Relaxed structures: HfMoN2

Hydrostatic pressure was applied to HfMoN2. The atoms and the lattice relaxed at each pressure.

HfMoN2 (P-6m2), at 3 GPa, relaxed in PBEsol (VASP):
{"group": "P-6m2", "cell": {"a": 2.918, "c": 5.754}, "sites": [["Hf", "1f", "2/3", "1/3", 0.5], ["Mo", "1e", "2/3", "1/3", 0], ["N", "2h", "1/3", "2/3", 0.2321]]}

HfMoN2 (P-6m2), at 6 GPa, relaxed in PBEsol (VASP):
{"group": "P-6m2", "cell": {"a": 2.908, "c": 5.74}, "sites": [["Hf", "1f", "2/3", "1/3", 0.5], ["Mo", "1e", "2/3", "1/3", 0], ["N", "2h", "1/3", "2/3", 0.2323]]}

HfMoN2 (P-6m2), at 9 GPa, relaxed in PBEsol (VASP):
{"group": "P-6m2", "cell": {"a": 2.899, "c": 5.726}, "sites": [["Hf", "1f", "2/3", "1/3", 0.5], ["Mo", "1e", "2/3", "1/3", 0], ["N", "2h", "1/3", "2/3", 0.2325]]}

HfMoN2 (P-6m2), at 12 GPa, relaxed in PBEsol (VASP):
{"group": "P-6m2", "cell": {"a": 2.89, "c": 5.713}, "sites": [["Hf", "1f", "2/3", "1/3", 0.5], ["Mo", "1e", "2/3", "1/3", 0], ["N", "2h", "1/3", "2/3", 0.2326]]}
